Relaxed structures from a DFT study of Ag on In's site in In2O3 (Ia-3)

They can include metastable forms and reference structures, such as a clean host or a free molecule. Learned potentials proposed many of the starting structures, and made any amorphous part.

A periodic cell (1 Ag, 31 In and 48 O atoms, charge -4), relaxed in r2SCAN:
80
Lattice="0 0 -10.1568 0 10.1568 0 10.1568 0 0" pbc="T T T"
In 5.065 5.09 -10.148
In 2.54 7.969 -10.135
In 5.072 10.123 -10.138
O 3.798 1.436 -9.342
O 6.5 3.731 -9.204
O 1.436 6.37 -9.206
O 8.675 8.812 -9.195
O 4.234 8.546 -8.971
O 9.185 1.429 -8.827
O 0.969 3.631 -8.829
O 6.082 6.468 -8.803
O 1.248 9.104 -8.82
O 6.442 0.956 -8.734
O 3.736 4.131 -8.733
O 8.832 6.036 -8.742
In 5.061 2.509 -7.965
In 0.006 7.619 -7.977
In 2.193 5.072 -7.625
In 7.287 5.071 -7.626
Ag 2.902 10.143 -7.622
In 7.964 10.152 -7.624
In 0.01 2.523 -7.273
In 5.063 7.636 -7.282
O 8.834 4.105 -6.513
O 3.736 6.014 -6.515
O 6.443 9.193 -6.512
O 1.254 1.039 -6.43
O 6.083 3.68 -6.447
O 0.968 6.51 -6.422
O 9.185 8.714 -6.421
O 4.236 1.604 -6.275
O 8.681 1.331 -6.052
O 1.437 3.772 -6.042
O 6.503 6.415 -6.049
O 3.802 8.707 -5.903
In 0.002 0.005 -5.095
In 5.073 0.024 -5.109
In 2.542 2.175 -5.112
In 7.603 2.878 -5.091
In 0.005 5.08 -5.087
In 5.066 5.055 -5.102
In 2.556 7.277 -5.085
In 7.605 7.963 -5.089
O 6.516 1.339 -4.095
O 3.636 3.733 -4.101
O 8.723 6.414 -4.118
O 1.414 8.811 -4.124
O 0.967 1.427 -3.716
O 9.183 3.652 -3.745
O 6.409 4.1 -3.661
O 1.339 6.048 -3.656
O 4.122 6.47 -3.735
O 6.06 8.734 -3.739
O 8.819 9.189 -3.664
O 3.734 0.963 -3.632
In 5.066 2.522 -2.882
In 10.152 7.617 -2.897
In 2.883 5.073 -2.546
In 7.948 5.073 -2.548
In 2.191 10.15 -2.546
In 7.275 10.15 -2.546
In 10.152 2.527 -2.197
In 5.064 7.623 -2.21
O 3.732 9.179 -1.46
O 8.817 0.957 -1.427
O 6.059 1.408 -1.353
O 4.121 3.673 -1.357
O 1.339 4.097 -1.436
O 6.408 6.042 -1.435
O 0.966 8.718 -1.377
O 9.182 6.496 -1.348
O 1.415 1.333 -0.972
O 8.722 3.731 -0.979
O 3.637 6.412 -0.987
O 6.514 8.806 -0.994
In 7.604 2.183 -0.003
In 2.556 2.866 -0.01
In 0.004 5.063 -0.009
In 7.601 7.266 -0.004
In 10.156 10.138 0.001

A periodic cell (1 Ag, 31 In and 48 O atoms, charge -1, atomic moments summing to 1 μB), relaxed in r2SCAN:
80
Lattice="0 0 -10.1568 0 10.1568 0 10.1568 0 0" pbc="T T T"
In 5.07 0.005 -10.143
In 5.069 5.093 -10.148
In 7.605 7.278 -10.147
In 2.547 7.979 -10.134
O 3.778 1.452 -9.351
O 6.5 3.747 -9.194
O 1.416 6.415 -9.192
O 8.724 8.815 -9.192
O 9.194 1.433 -8.821
O 0.963 3.655 -8.823
O 6.035 6.519 -8.804
O 4.103 8.739 -8.816
O 1.292 9.16 -8.763
O 6.451 0.968 -8.734
O 3.728 4.145 -8.736
O 8.806 6.044 -8.732
In 5.048 2.512 -7.983
In 10.155 7.615 -7.959
Ag 2.769 0.001 -7.619
In 7.97 0 -7.618
In 2.188 5.079 -7.619
In 7.254 5.078 -7.619
In 10.155 2.543 -7.277
In 5.048 7.644 -7.255
O 1.291 0.998 -6.473
O 8.805 4.113 -6.505
O 3.729 6.011 -6.501
O 6.45 9.189 -6.502
O 4.102 1.418 -6.423
O 6.035 3.636 -6.433
O 0.964 6.502 -6.413
O 9.193 8.725 -6.415
O 8.723 1.341 -6.045
O 1.417 3.743 -6.044
O 6.501 6.409 -6.043
O 3.777 8.705 -5.888
In 2.546 2.177 -5.102
In 7.606 2.878 -5.089
In 5.069 5.064 -5.09
In 10.153 5.077 -5.08
In 2.552 7.265 -5.063
In 7.61 7.961 -5.081
In 0.001 10.151 -5.075
In 5.069 10.151 -5.094
O 6.498 1.338 -4.12
O 3.646 3.725 -4.121
O 8.73 6.42 -4.108
O 1.414 8.811 -4.099
O 0.969 1.427 -3.736
O 9.182 3.653 -3.74
O 6.42 4.107 -3.661
O 1.339 6.043 -3.65
O 4.126 6.465 -3.713
O 6.068 8.728 -3.72
O 8.816 9.188 -3.65
O 3.737 0.973 -3.644
In 5.074 2.534 -2.885
In 0 7.619 -2.88
In 2.198 0 -2.54
In 7.27 0 -2.54
In 2.888 5.078 -2.541
In 7.954 5.078 -2.54
In 0 2.538 -2.2
In 5.074 7.622 -2.196
O 8.816 0.968 -1.429
O 6.069 1.427 -1.36
O 4.125 3.692 -1.368
O 1.339 4.114 -1.43
O 6.42 6.049 -1.42
O 3.737 9.183 -1.437
O 9.182 6.504 -1.34
O 0.969 8.729 -1.342
O 1.415 1.346 -0.979
O 8.73 3.738 -0.973
O 3.646 6.432 -0.96
O 6.499 8.818 -0.96
In 0.001 0.006 -0.004
In 7.611 2.196 0
In 2.552 2.893 -0.017
In 10.153 5.079 -0.001

A periodic cell (1 Ag, 31 In and 48 O atoms, charge +1, atomic moments summing to 0.9 μB), relaxed in r2SCAN:
80
Lattice="0 0 -10.1568 0 10.1568 0 10.1568 0 0" pbc="T T T"
In 7.622 7.284 -10.154
O 3.661 1.385 -9.259
O 6.499 3.75 -9.193
O 1.414 6.451 -9.182
O 8.79 8.816 -9.19
O 9.197 1.424 -8.825
O 0.961 3.677 -8.829
O 6.007 6.549 -8.823
O 6.434 0.975 -8.742
O 3.732 4.112 -8.742
O 8.792 6.048 -8.732
O 4.057 8.862 -8.728
O 1.397 9.216 -8.688
In 5.071 2.531 -7.996
In 10.148 7.592 -7.941
In 2.194 5.075 -7.623
In 7.252 5.074 -7.623
Ag 2.831 10.153 -7.623
In 7.975 10.153 -7.622
In 10.148 2.558 -7.304
In 5.07 7.618 -7.249
O 1.398 0.932 -6.556
O 4.057 1.289 -6.518
O 8.792 4.102 -6.512
O 3.732 6.036 -6.502
O 6.434 9.175 -6.503
O 6.007 3.6 -6.421
O 0.962 6.472 -6.415
O 9.197 8.725 -6.418
O 8.791 1.333 -6.054
O 1.414 3.698 -6.063
O 6.5 6.399 -6.051
O 3.66 8.764 -5.987
In 2.546 2.182 -5.085
In 7.622 2.865 -5.09
In 5.078 5.066 -5.08
In 10.145 5.057 -5.078
In 2.52 7.235 -5.059
In 7.625 7.941 -5.076
In 0.006 10.124 -5.07
In 5.091 10.119 -5.072
O 6.502 1.325 -4.136
O 3.652 3.72 -4.132
O 8.734 6.409 -4.109
O 1.426 8.8 -4.09
O 0.978 1.411 -3.773
O 3.748 0.961 -3.683
O 9.182 3.64 -3.748
O 6.424 4.101 -3.668
O 1.33 6.028 -3.65
O 4.111 6.485 -3.728
O 6.058 8.712 -3.729
O 8.819 9.174 -3.649
In 5.085 2.541 -2.896
In 0 7.607 -2.869
In 2.882 5.074 -2.544
In 7.956 5.075 -2.544
In 2.209 10.153 -2.543
In 7.28 10.153 -2.544
In 0 2.541 -2.218
In 5.085 7.608 -2.191
O 8.818 0.975 -1.438
O 6.057 1.435 -1.359
O 4.111 3.664 -1.36
O 1.33 4.121 -1.438
O 6.424 6.049 -1.42
O 3.748 9.189 -1.406
O 9.181 6.51 -1.34
O 0.978 8.738 -1.315
O 1.427 1.349 -0.997
O 8.735 3.742 -0.979
O 3.652 6.429 -0.956
O 6.502 8.825 -0.95
In 0.006 0.026 -0.018
In 5.091 0.03 -0.015
In 7.626 2.21 -0.011
In 2.519 2.915 -0.028
In 5.078 5.081 -0.009
In 10.145 5.093 -0.01
In 2.546 7.967 -0.003

A periodic cell (1 Ag, 63 In and 96 O atoms), relaxed in r2SCAN:
160
Lattice="-10.1568 -10.1568 0 -10.1568 0 -10.1568 0 -10.1568 -10.1568" pbc="T T T"
O -11.549 -11.5 -19.334
O -14.255 -13.803 -18.966
O -16.575 -16.151 -18.884
In -13.056 -15.258 -17.778
In -12.351 -10.156 -17.772
In -10.17 -7.587 -17.46
In -15.237 -12.701 -17.43
O -16.296 -19.012 -16.67
O -13.89 -11.133 -16.66
O -8.826 -9.202 -16.699
O -14.311 -16.712 -16.58
O -16.581 -14.259 -16.646
O -11.135 -11.589 -16.571
O -18.892 -16.597 -16.219
O -13.815 -13.915 -16.204
O -11.547 -8.811 -16.212
In -7.61 -7.972 -15.258
In -12.705 -17.447 -15.242
In -20.307 -15.235 -15.236
In -15.244 -15.246 -15.242
In -17.771 -13.036 -15.223
In -12.708 -12.368 -15.23
In -15.232 -10.158 -15.233
In -10.168 -10.178 -15.231
O -13.824 -18.98 -14.274
O -16.668 -16.585 -14.283
O -11.586 -13.902 -14.264
O -8.749 -11.505 -14.275
O -13.797 -8.821 -14.286
O -11.138 -16.668 -13.893
O -16.199 -13.822 -13.882
O -14.27 -11.587 -13.888
O -9.185 -8.735 -13.936
O -11.113 -6.505 -13.902
O -13.898 -16.206 -13.82
O -18.969 -14.266 -13.805
O -8.819 -14.276 -13.804
O -11.508 -11.136 -13.811
O -6.419 -9.173 -13.835
In -15.238 -17.774 -13.046
In -10.158 -12.701 -13.038
In -17.429 -15.236 -12.695
In -12.363 -15.235 -12.695
In -13.035 -10.155 -12.696
In -7.951 -10.167 -12.722
In -2.879 -10.159 -12.692
In -12.344 -5.078 -12.695
In -10.158 -17.767 -12.353
In -5.065 -12.699 -12.35
In -10.146 -7.62 -12.368
In -15.239 -12.696 -12.344
O -11.509 -19.332 -11.58
O -8.82 -16.192 -11.589
O -13.898 -14.264 -11.57
O -16.578 -11.141 -11.555
O -6.408 -11.116 -11.594
O -11.475 -9.192 -11.593
O -8.813 -6.046 -11.584
O -11.137 -13.802 -11.499
O -19.343 -11.575 -11.454
O -9.176 -11.582 -11.506
O -14.225 -8.724 -11.523
O -4.114 -8.725 -11.5
O -6.043 -6.493 -11.507
O -11.113 -3.652 -11.488
O -8.714 -8.815 -11.158
O -11.587 -16.568 -11.126
O -16.669 -13.885 -11.107
O -6.497 -13.879 -11.117
O -13.826 -11.489 -11.114
O -3.642 -11.492 -11.103
O -11.567 -6.422 -11.132
In -10.17 -20.289 -10.16
In -7.607 -17.397 -10.179
In -10.164 -15.221 -10.162
In -5.07 -15.223 -10.157
In -12.704 -13.022 -10.15
In -7.61 -12.346 -10.16
In -10.138 -10.155 -10.168
In -5.076 -10.155 -10.156
In -15.237 -10.122 -10.156
In -12.679 -7.963 -10.158
In -2.553 -7.945 -10.161
In -7.615 -7.277 -10.165
In -10.152 -5.078 -10.154
In -17.769 -12.342 -10.134
In -5.088 -5.067 -10.147
In -12.685 -2.881 -10.149
O -16.538 -8.689 -9.36
O -8.742 -13.881 -9.192
O -11.564 -11.494 -9.195
O -6.501 -8.814 -9.19
O -13.803 -6.417 -9.196
O -3.658 -6.397 -9.185
O -8.736 -3.717 -9.171
O -9.193 -16.64 -8.827
O -14.31 -13.755 -8.81
O -6.04 -11.578 -8.814
O -11.096 -8.734 -8.822
O -0.98 -8.723 -8.819
O -9.184 -6.5 -8.816
O -11.515 -14.255 -8.731
O -16.298 -11.457 -8.718
O -8.805 -11.12 -8.736
O -13.857 -9.193 -8.737
O -3.733 -9.18 -8.729
O -6.425 -6.054 -8.743
O -11.5 -4.12 -8.723
O -8.826 -0.955 -8.694
In -10.152 -12.691 -7.962
In -15.261 -7.644 -8.005
In -5.08 -7.613 -7.959
In -10.171 -2.567 -7.932
In -7.959 -15.221 -7.624
Ag -17.586 -10.159 -7.616
In -12.334 -10.157 -7.618
In -7.268 -10.156 -7.617
In -7.961 -5.09 -7.609
In -2.898 -5.055 -7.612
In -10.152 -7.624 -7.272
In -5.101 -2.512 -7.229
O -13.855 -11.12 -6.498
O -8.805 -9.194 -6.496
O -11.516 -6.059 -6.503
O -1.342 -6.036 -6.51
O -6.418 -4.159 -6.508
O -9.183 -13.812 -6.416
O -11.097 -11.581 -6.412
O -6.041 -8.736 -6.419
O -4.099 -6.508 -6.424
O -9.194 -3.67 -6.406
O -6.501 -11.5 -6.042
O -11.566 -8.82 -6.04
O -8.743 -6.432 -6.041
O -3.645 -3.739 -6.037
O -6.379 -1.466 -5.874
In -12.678 -12.35 -5.076
In -10.14 -10.158 -5.066
In -7.611 -7.967 -5.073
In -2.529 -7.274 -5.085
In -10.165 -5.091 -5.072
In -5.071 -5.088 -5.077
In -7.606 -2.914 -5.056
In -5.077 -0.033 -5.079
O -8.714 -11.496 -4.076
O -6.496 -6.434 -4.117
O -1.409 -3.735 -4.101
O -9.178 -8.73 -3.727
O -3.718 -6.051 -3.659
O -6.029 -3.694 -3.71
O -4.068 -1.432 -3.711
O -11.476 -11.12 -3.64
O -6.408 -9.196 -3.639
In -10.147 -12.691 -2.866
In -5.063 -7.613 -2.883
In -7.952 -10.145 -2.512
In -7.263 -5.078 -2.539
O -6.028 -6.462 -1.367
O -3.718 -4.104 -1.418
O -8.752 -8.807 -0.96

A periodic cell (64 In and 96 O atoms), relaxed in r2SCAN:
160
Lattice="-10.1568 -10.1568 0 -10.1568 0 -10.1568 0 -10.1568 -10.1568" pbc="T T T"
O -11.581 -11.499 -19.346
O -14.267 -13.811 -18.972
O -16.577 -16.204 -18.89
In -13.041 -15.235 -17.775
In -12.352 -10.156 -17.775
In -15.236 -12.696 -17.43
In -10.156 -7.618 -17.43
O -16.578 -14.266 -16.659
O -13.894 -11.125 -16.659
O -8.815 -9.189 -16.658
O -16.203 -18.89 -16.578
O -14.266 -16.659 -16.578
O -11.127 -11.58 -16.578
O -18.89 -16.578 -16.204
O -13.812 -13.893 -16.205
O -11.58 -8.814 -16.204
In -12.696 -17.43 -15.236
In -15.235 -15.236 -15.236
In -17.774 -13.041 -15.235
In -12.697 -12.351 -15.236
In -10.158 -10.157 -15.235
In -7.618 -7.963 -15.235
O -13.811 -18.971 -14.268
O -16.659 -16.578 -14.267
O -11.582 -13.893 -14.267
O -8.735 -11.499 -14.266
O -13.811 -8.814 -14.267
O -11.125 -16.659 -13.893
O -16.204 -13.813 -13.893
O -14.268 -11.581 -13.893
O -9.188 -8.734 -13.892
O -11.124 -6.503 -13.893
O -13.893 -16.204 -13.812
O -18.971 -14.268 -13.812
O -8.815 -14.267 -13.81
O -11.5 -11.126 -13.813
O -6.421 -9.189 -13.811
In -15.235 -17.775 -13.041
In -10.158 -12.696 -13.04
In -17.43 -15.236 -12.696
In -12.352 -15.236 -12.696
In -13.041 -10.158 -12.696
In -7.962 -10.157 -12.696
In -2.884 -10.157 -12.696
In -12.351 -5.079 -12.697
In -10.156 -17.775 -12.351
In -15.236 -12.697 -12.351
In -5.079 -12.696 -12.351
In -10.156 -7.618 -12.351
O -11.499 -19.345 -11.581
O -8.814 -16.204 -11.58
O -13.893 -14.267 -11.58
O -16.578 -11.126 -11.58
O -6.421 -11.125 -11.579
O -11.498 -9.189 -11.581
O -8.814 -6.047 -11.58
O -11.126 -13.813 -11.499
O -19.346 -11.581 -11.499
O -9.189 -11.581 -11.498
O -14.267 -8.734 -11.499
O -4.11 -8.734 -11.5
O -6.046 -6.502 -11.499
O -11.125 -3.655 -11.5
O -11.58 -16.578 -11.126
O -16.659 -13.893 -11.125
O -6.502 -13.893 -11.124
O -13.812 -11.5 -11.126
O -3.656 -11.499 -11.125
O -8.732 -8.815 -11.125
O -11.579 -6.421 -11.126
In -7.617 -17.43 -10.156
In -10.157 -15.236 -10.157
In -12.696 -13.041 -10.157
In -17.775 -12.351 -10.156
In -7.617 -12.351 -10.156
In -15.235 -10.157 -10.157
In -10.156 -10.156 -10.156
In -5.079 -10.156 -10.157
In -12.696 -7.962 -10.158
In -2.539 -7.962 -10.158
In -7.617 -7.272 -10.156
In -10.156 -5.078 -10.157
In -5.078 -5.078 -10.157
In -12.696 -2.884 -10.158
O -8.734 -13.893 -9.188
O -11.58 -11.499 -9.189
O -16.658 -8.815 -9.188
O -6.501 -8.813 -9.188
O -13.811 -6.421 -9.189
O -3.654 -6.42 -9.189
O -8.734 -3.735 -9.188
O -9.188 -16.659 -8.814
O -14.267 -13.811 -8.814
O -16.204 -11.58 -8.813
O -6.047 -11.579 -8.814
O -11.124 -8.732 -8.815
O -0.968 -8.733 -8.815
O -9.188 -6.5 -8.813
O -11.499 -14.266 -8.734
O -8.814 -11.125 -8.732
O -13.892 -9.189 -8.734
O -3.736 -9.188 -8.734
O -6.42 -6.046 -8.732
O -11.5 -4.109 -8.734
O -8.815 -0.968 -8.733
In -10.157 -12.696 -7.962
In -15.234 -7.618 -7.963
In -5.078 -7.616 -7.962
In -10.158 -2.539 -7.962
In -7.962 -15.235 -7.617
In -17.43 -10.156 -7.618
In -12.351 -10.156 -7.618
In -7.272 -10.155 -7.617
In -7.963 -5.077 -7.616
In -2.884 -5.077 -7.617
In -10.156 -7.617 -7.273
In -5.079 -2.539 -7.272
O -13.893 -11.125 -6.503
O -8.813 -9.187 -6.501
O -11.499 -6.046 -6.502
O -1.342 -6.046 -6.502
O -6.421 -4.109 -6.5
O -9.188 -13.812 -6.421
O -11.124 -11.579 -6.421
O -6.046 -8.732 -6.42
O -4.11 -6.501 -6.42
O -9.189 -3.654 -6.42
O -6.502 -11.499 -6.047
O -11.579 -8.813 -6.047
O -8.733 -6.42 -6.045
O -3.655 -3.735 -6.047
O -6.503 -1.342 -6.046
In -12.696 -12.351 -5.079
In -10.156 -10.156 -5.079
In -5.078 -10.156 -5.078
In -7.617 -7.962 -5.077
In -2.539 -7.272 -5.079
In -10.157 -5.078 -5.078
In -5.078 -5.078 -5.077
In 0 -5.079 -5.079
In -7.618 -2.884 -5.077
In -5.079 0 -5.079
O -8.733 -11.5 -4.11
O -6.501 -6.42 -4.109
O -1.423 -3.736 -4.111
O -11.499 -11.125 -3.656
O -6.42 -9.188 -3.654
O -9.188 -8.734 -3.736
O -3.735 -6.047 -3.655
O -6.048 -3.655 -3.735
O -4.11 -1.424 -3.736
In -10.157 -12.696 -2.884
In -5.077 -7.617 -2.883
In -7.962 -10.157 -2.539
In -7.273 -5.079 -2.538
O -3.736 -4.111 -1.425
O -6.046 -6.503 -1.342
O -8.733 -8.815 -0.968
In -5.078 -5.079 0
In -0.001 0 0

A periodic cell (1 Ag, 63 In and 96 O atoms, charge +2), relaxed in r2SCAN:
160
Lattice="-10.1568 -10.1568 0 -10.1568 0 -10.1568 0 -10.1568 -10.1568" pbc="T T T"
O -11.499 -11.499 -19.342
O -14.26 -13.813 -18.976
O -16.58 -16.235 -18.898
In -13.047 -15.241 -17.773
In -12.335 -10.157 -17.775
In -10.159 -7.588 -17.46
In -15.236 -12.698 -17.438
O -16.21 -19.018 -16.667
O -16.577 -14.275 -16.665
O -13.876 -11.131 -16.665
O -8.705 -9.219 -16.717
O -14.31 -16.704 -16.571
O -11.108 -11.583 -16.576
O -18.89 -16.612 -16.22
O -13.816 -13.909 -16.207
O -11.499 -8.814 -16.209
In -12.704 -17.448 -15.235
In -10.178 -15.255 -15.229
In -15.24 -15.233 -15.232
In -17.776 -13.039 -15.234
In -12.699 -12.364 -15.235
In -10.146 -10.189 -15.231
In -7.618 -7.958 -15.223
In -10.154 -5.081 -15.235
O -13.824 -18.987 -14.27
O -16.66 -16.591 -14.278
O -11.589 -13.899 -14.264
O -8.729 -11.51 -14.267
O -13.794 -8.816 -14.279
O -11.146 -16.669 -13.897
O -16.208 -13.819 -13.886
O -14.264 -11.58 -13.892
O -6.42 -9.196 -13.853
O -9.182 -8.746 -13.932
O -11.117 -6.508 -13.901
O -13.901 -16.21 -13.818
O -18.972 -14.268 -13.812
O -8.833 -14.28 -13.802
O -11.495 -11.131 -13.817
In -15.232 -17.775 -13.035
In -10.168 -12.702 -13.028
In -17.438 -15.237 -12.696
In -12.367 -15.236 -12.696
In -13.033 -10.153 -12.705
In -7.955 -10.167 -12.697
In -2.875 -10.162 -12.686
In -12.349 -5.079 -12.697
In -10.166 -17.767 -12.364
In -15.233 -12.697 -12.357
In -10.152 -7.617 -12.364
In -5.077 -12.702 -12.34
O -11.494 -19.338 -11.576
O -8.831 -16.192 -11.59
O -13.902 -14.262 -11.574
O -6.41 -11.123 -11.588
O -11.498 -9.183 -11.592
O -8.816 -6.046 -11.58
O -11.145 -13.804 -11.496
O -19.339 -11.567 -11.46
O -9.186 -11.58 -11.502
O -16.577 -11.12 -11.54
O -14.27 -8.716 -11.5
O -4.107 -8.733 -11.5
O -6.052 -6.499 -11.505
O -11.116 -3.65 -11.492
O -11.588 -16.572 -11.127
O -16.661 -13.881 -11.114
O -6.504 -13.901 -11.127
O -13.826 -11.485 -11.122
O -3.638 -11.498 -11.114
O -8.731 -8.814 -11.15
O -11.575 -6.416 -11.132
In -10.146 -20.281 -10.163
In -7.658 -17.396 -10.174
In -10.175 -15.216 -10.162
In -12.703 -13.025 -10.159
In -17.775 -12.357 -10.169
In -7.619 -12.351 -10.157
In -10.159 -10.155 -10.162
In -5.073 -10.155 -10.15
In -15.221 -10.126 -10.187
In -12.682 -7.952 -10.165
In -2.542 -7.949 -10.158
In -7.62 -7.277 -10.157
In -10.155 -5.077 -10.158
In -5.084 -5.082 -10.161
In -12.68 -2.881 -10.155
O -8.738 -13.891 -9.19
O -11.593 -11.488 -9.186
O -16.767 -8.836 -9.152
O -6.498 -8.811 -9.188
O -13.811 -6.42 -9.192
O -3.658 -6.405 -9.185
O -8.733 -3.703 -9.172
O -9.196 -16.636 -8.825
O -14.311 -13.767 -8.822
O -6.047 -11.581 -8.82
O -11.14 -8.734 -8.818
O -0.951 -8.732 -8.817
O -9.19 -6.495 -8.815
O -11.521 -14.254 -8.732
O -16.21 -11.452 -8.724
O -8.821 -11.124 -8.736
O -13.923 -9.181 -8.743
O -3.718 -9.182 -8.728
O -6.421 -6.04 -8.727
O -11.498 -4.112 -8.725
O -8.705 -0.939 -8.678
In -10.163 -12.691 -7.96
In -15.224 -7.609 -7.991
In -5.078 -7.617 -7.954
In -10.16 -2.568 -7.933
In -7.961 -15.226 -7.624
Ag -17.396 -10.157 -7.617
In -12.365 -10.158 -7.618
In -7.278 -10.157 -7.619
In -7.963 -5.089 -7.612
In -2.89 -5.072 -7.618
In -10.162 -7.625 -7.276
In -5.067 -2.549 -7.244
O -13.922 -11.133 -6.494
O -8.821 -9.192 -6.501
O -11.521 -6.062 -6.504
O -1.341 -6.046 -6.512
O -6.424 -4.079 -6.496
O -9.189 -13.819 -6.421
O -11.138 -11.582 -6.418
O -6.048 -8.735 -6.418
O -4.104 -6.499 -6.416
O -9.199 -3.679 -6.411
O -6.609 -1.324 -6.083
O -6.499 -11.504 -6.049
O -11.594 -8.829 -6.05
O -8.74 -6.423 -6.046
O -3.655 -3.736 -6.043
In -12.68 -12.362 -5.072
In -10.158 -10.159 -5.075
In -5.073 -10.159 -5.086
In -7.619 -7.964 -5.079
In -2.524 -7.276 -5.083
In -5.074 -5.08 -5.071
In -7.66 -2.919 -5.062
In -5.062 -0.032 -5.05
O -8.729 -11.5 -4.087
O -6.504 -6.413 -4.112
O -1.417 -3.742 -4.104
O -9.187 -8.733 -3.734
O -3.732 -6.05 -3.655
O -6.058 -3.639 -3.747
O -4.112 -1.441 -3.735
O -11.496 -11.13 -3.644
O -6.41 -9.192 -3.649
In -10.153 -12.697 -2.872
In -5.077 -7.612 -2.897
In -7.955 -10.147 -2.54
In -7.277 -5.079 -2.541
O -3.732 -4.107 -1.424
O -6.058 -6.519 -1.334
O -8.728 -8.804 -0.97
In -5.074 -5.077 -0.009

A periodic cell (1 Ag, 63 In and 96 O atoms, charge -1, atomic moments summing to 1 μB), relaxed in r2SCAN:
160
Lattice="-10.1568 -10.1568 0 -10.1568 0 -10.1568 0 -10.1568 -10.1568" pbc="T T T"
O -11.6 -11.496 -19.342
O -14.261 -13.805 -18.969
O -16.576 -16.159 -18.885
In -13.044 -15.245 -17.779
In -12.354 -10.157 -17.774
In -15.233 -12.699 -17.428
In -10.157 -7.612 -17.436
O -16.576 -14.258 -16.654
O -13.897 -11.128 -16.66
O -16.207 -18.887 -16.572
O -14.271 -16.667 -16.585
O -11.135 -11.588 -16.574
O -8.87 -9.154 -16.627
O -18.884 -16.562 -16.204
O -13.809 -13.9 -16.204
O -11.601 -8.818 -16.206
In -7.609 -7.974 -15.257
In -12.7 -17.434 -15.242
In -20.308 -15.234 -15.236
In -15.239 -15.245 -15.243
In -17.769 -13.038 -15.23
In -12.699 -12.356 -15.235
In -15.232 -10.157 -15.232
In -10.162 -10.159 -15.233
O -13.806 -18.97 -14.264
O -16.662 -16.577 -14.268
O -11.583 -13.896 -14.264
O -8.745 -11.502 -14.261
O -13.808 -8.817 -14.273
O -11.127 -16.662 -13.894
O -16.197 -13.813 -13.894
O -14.266 -11.584 -13.894
O -9.185 -8.731 -13.889
O -11.12 -6.503 -13.895
O -13.894 -16.203 -13.814
O -18.967 -14.264 -13.808
O -8.815 -14.271 -13.806
O -11.503 -11.13 -13.809
O -6.415 -9.18 -13.801
In -15.237 -17.776 -13.043
In -10.155 -12.696 -13.038
In -17.424 -15.236 -12.696
In -12.355 -15.236 -12.696
In -13.036 -10.156 -12.694
In -7.955 -10.159 -12.706
In -2.881 -10.158 -12.696
In -12.346 -5.079 -12.696
In -10.155 -17.773 -12.352
In -5.071 -12.695 -12.358
In -10.149 -7.62 -12.353
In -15.237 -12.694 -12.348
O -11.504 -19.34 -11.583
O -8.815 -16.198 -11.586
O -13.894 -14.267 -11.577
O -16.572 -11.134 -11.592
O -6.416 -11.123 -11.582
O -11.483 -9.192 -11.582
O -8.81 -6.048 -11.584
O -11.127 -13.81 -11.498
O -19.341 -11.581 -11.503
O -9.181 -11.583 -11.497
O -14.235 -8.733 -11.516
O -4.111 -8.728 -11.496
O -6.04 -6.501 -11.497
O -11.12 -3.654 -11.497
O -11.583 -16.574 -11.127
O -16.662 -13.895 -11.124
O -6.499 -13.883 -11.119
O -13.806 -11.499 -11.126
O -3.653 -11.496 -11.117
O -8.72 -8.817 -11.127
O -11.573 -6.422 -11.126
In -7.602 -17.418 -10.168
In -10.156 -15.234 -10.157
In -12.699 -13.036 -10.15
In -7.611 -12.35 -10.157
In -10.144 -10.156 -10.159
In -5.076 -10.157 -10.158
In -0.005 -10.154 -10.159
In -12.691 -7.965 -10.155
In -2.543 -7.957 -10.157
In -7.612 -7.275 -10.16
In -15.23 -5.074 -10.155
In -10.151 -5.079 -10.156
In -12.694 -2.883 -10.155
In -17.765 -12.34 -10.136
In -15.236 -10.153 -10.141
In -5.082 -5.069 -10.148
O -16.522 -8.699 -9.349
O -8.735 -13.887 -9.191
O -11.564 -11.502 -9.193
O -6.5 -8.817 -9.189
O -13.803 -6.415 -9.193
O -3.651 -6.413 -9.187
O -8.726 -3.751 -9.188
O -9.189 -16.653 -8.821
O -14.269 -13.802 -8.806
O -16.206 -11.585 -8.821
O -6.04 -11.581 -8.813
O -11.099 -8.733 -8.818
O -0.979 -8.727 -8.818
O -9.184 -6.508 -8.816
O -8.869 -1.003 -8.765
O -11.497 -14.265 -8.73
O -8.804 -11.124 -8.732
O -13.85 -9.192 -8.733
O -3.741 -9.186 -8.731
O -6.419 -6.055 -8.737
O -11.497 -4.115 -8.731
In -10.15 -12.695 -7.963
In -15.255 -7.643 -7.98
In -5.075 -7.615 -7.962
In -10.157 -2.545 -7.956
In -7.96 -15.229 -7.619
Ag -17.547 -10.156 -7.618
In -12.332 -10.157 -7.618
In -7.266 -10.156 -7.618
In -7.961 -5.083 -7.615
In -2.886 -5.068 -7.611
In -10.149 -7.619 -7.272
In -5.097 -2.513 -7.255
O -13.85 -11.12 -6.502
O -8.805 -9.19 -6.503
O -11.498 -6.049 -6.505
O -1.34 -6.042 -6.503
O -6.419 -4.152 -6.507
O -9.183 -13.804 -6.418
O -11.099 -11.582 -6.417
O -6.041 -8.734 -6.422
O -4.105 -6.507 -6.422
O -9.19 -3.66 -6.413
O -6.5 -11.497 -6.046
O -11.566 -8.812 -6.042
O -8.735 -6.427 -6.044
O -3.647 -3.74 -6.041
O -6.364 -1.457 -5.886
In -12.69 -12.348 -5.08
In -15.235 -10.16 -5.093
In -10.145 -10.157 -5.076
In -7.611 -7.964 -5.077
In -2.538 -7.273 -5.08
In -10.156 -5.08 -5.077
In -5.074 -5.081 -5.08
In -7.602 -2.893 -5.067
O -8.72 -11.495 -4.109
O -6.498 -6.431 -4.115
O -1.416 -3.735 -4.108
O -11.484 -11.12 -3.652
O -6.415 -9.189 -3.652
O -9.183 -8.729 -3.738
O -3.726 -6.048 -3.656
O -6.033 -3.688 -3.713
O -4.079 -1.423 -3.719
In -10.15 -12.692 -2.882
In -5.069 -7.617 -2.877
In -7.955 -10.154 -2.529
In -7.266 -5.078 -2.539
O -6.032 -6.468 -1.365
O -3.727 -4.108 -1.422
O -8.745 -8.81 -0.974
